GaBSbP (I212121)

This crystal was built from InP (F-43m) by making a 2 + 2 superlattice of In and Ga (001) planes, then replacing In by B, then rearranging the Ga and B atoms into a pattern of space group Pmm2, then replacing 50% of the P by Sb in an ordered pattern.

Method
The geometry is from PBE (VASP, 520 eV cutoff) under symmetry constraints. Single-point runs followed with GLLB-SC (GPAW). Values from the machine-learned potential PET-OMat-S follow a separate relaxation.

Computing times, on virtual CPUs of a shared server
Method | k-points | One run
PBE (VASP) | 8×8×8 | not given
GLLB-SC (GPAW) | 8×8×8 | 5.4 min on 2 CPUs
PET-OMat-S | n/a | under 1 s on 1 CPU
One run is the wall time to compute the 8-atom cell from scratch, at fixed geometry with those k-points, plus any analysis of its bands, orbitals and charges, which differs between methods.

The formation energy's elemental references include orthorhombic P.

Properties
Band gap (eV): PBE gives 0.11, GLLB-SC gives 0.29
Formation energy (eV/atom): PBE gives 0.066, PET-OMat-S gives 0.064
Volume per atom (Å³): PBE gives 19.34, PET-OMat-S gives 19.31
Bulk modulus (GPa): PET-OMat-S gives 85

Stability
At 0 K, PET-OMat-S finds no imaginary vibration in a supercell of 64 atoms. In PBE it is unstable against its elements.

Structure
The crystal is orthorhombic, I212121 (No. 24), with a = 5.298 Å, b = 5.339 Å, c = 10.941 Å. Its sites are Sb 4c (0, 1/4, 0.8896); P 4c (0, 1/4, 0.3991); Ga 4a (0.801, 0, 1/4); B 4b (1/4, 0.951, 0). Ga has 2 P at 2.36 and 2 Sb at 2.58 Å; B has 2 P at 2.03 and 2 Sb at 2.40 Å.